Relaxed structures: Sb2Se2Te

In Sb2Se2Te, one Sb atom in 14 (next to 3 Se and 3 Te) was replaced by P or As. All runs used one cell of 35 atoms, in which the atoms and the lattice relaxed.

P substituting for Sb (next to 3 Se and 3 Te) in Sb2Se2Te (R3m), 1 in 14, relaxed in r2SCAN+D3(BJ):
{"group": "R3", "cell": {"a": 10.831, "c": 29.665}, "sites": [["P", "3a", 0, 0, 0.0174], ["Sb", "3a", 0, 0, 0.2116], ["Sb", "9b", 0.0429, 0.2366, 0.8766], ["Sb", "9b", 0.054, 0.2397, 0.6663], ["Sb", "9b", 0.1306, 0.7045, 0.2115], ["Sb", "9b", 0.1405, 0.7124, 0.9996], ["Se", "3a", 0, 0, 0.6072], ["Se", "3a", 0, 0, 0.8263], ["Se", "9b", 0.0502, 0.2377, 0.2724], ["Se", "9b", 0.0514, 0.2434, 0.4927], ["Se", "9b", 0.1423, 0.7146, 0.6044], ["Se", "9b", 0.1431, 0.7161, 0.8269], ["Te", "3a", 0, 0, 0.3935], ["Te", "9b", 0.0445, 0.2238, 0.0605], ["Te", "9b", 0.1458, 0.7183, 0.3933]]}

P substituting for Sb (next to 3 Se and 3 Te) in Sb2Se2Te (R3m), 1 in 14, relaxed in rVV10:
{"group": "R3", "cell": {"a": 11.091, "c": 29.37}, "sites": [["P", "3a", 0, 0, 0.0176], ["Sb", "3a", 0, 0, 0.2096], ["Sb", "9b", 0.044, 0.2367, 0.8754], ["Sb", "9b", 0.0545, 0.2406, 0.6683], ["Sb", "9b", 0.134, 0.7073, 0.2097], ["Sb", "9b", 0.1402, 0.7127, 0.002], ["Se", "3a", 0, 0, 0.6065], ["Se", "3a", 0, 0, 0.823], ["Se", "9b", 0.0475, 0.2409, 0.4893], ["Se", "9b", 0.0504, 0.2385, 0.272], ["Se", "9b", 0.1427, 0.7156, 0.8235], ["Se", "9b", 0.1434, 0.7144, 0.6048], ["Te", "3a", 0, 0, 0.3971], ["Te", "9b", 0.0443, 0.2233, 0.0632], ["Te", "9b", 0.1457, 0.7182, 0.3967]]}

As substituting for Sb (next to 3 Se and 3 Te) in Sb2Se2Te (R3m), 1 in 14, relaxed in r2SCAN+D3(BJ) (doubtful):
{"group": "R3", "cell": {"a": 10.843, "c": 29.536}, "sites": [["As", "3a", 0, 0, 0.0095], ["Sb", "3a", 0, 0, 0.2108], ["Sb", "9b", 0.0449, 0.2366, 0.8776], ["Sb", "9b", 0.0518, 0.2393, 0.6668], ["Sb", "9b", 0.1373, 0.7103, 0.211], ["Sb", "9b", 0.1411, 0.7132, 0.0005], ["Se", "3a", 0, 0, 0.6063], ["Se", "3a", 0, 0, 0.8264], ["Se", "9b", 0.0477, 0.24, 0.4929], ["Se", "9b", 0.0493, 0.2383, 0.2721], ["Se", "9b", 0.1424, 0.7147, 0.8266], ["Se", "9b", 0.144, 0.7141, 0.6054], ["Te", "3a", 0, 0, 0.3942], ["Te", "9b", 0.0454, 0.2282, 0.06], ["Te", "9b", 0.1448, 0.717, 0.394]]}

As substituting for Sb (next to 3 Se and 3 Te) in Sb2Se2Te (R3m), 1 in 14, relaxed in rVV10:
{"group": "R3", "cell": {"a": 11.108, "c": 29.3}, "sites": [["As", "3a", 0, 0, 0.9913], ["Sb", "3a", 0, 0, 0.7909], ["Sb", "9b", 0.0456, 0.8065, 0.4574], ["Sb", "9b", 0.0472, 0.8079, 0.6638], ["Sb", "9b", 0.1427, 0.4297, 0.7904], ["Sb", "9b", 0.1451, 0.4269, 0.9976], ["Se", "3a", 0, 0, 0.1767], ["Se", "3a", 0, 0, 0.3944], ["Se", "9b", 0.0469, 0.8121, 0.0608], ["Se", "9b", 0.0479, 0.8088, 0.8432], ["Se", "9b", 0.1401, 0.4283, 0.1769], ["Se", "9b", 0.1439, 0.4279, 0.395], ["Te", "3a", 0, 0, 0.6025], ["Te", "9b", 0.0501, 0.8112, 0.2694], ["Te", "9b", 0.1507, 0.4389, 0.6041]]}
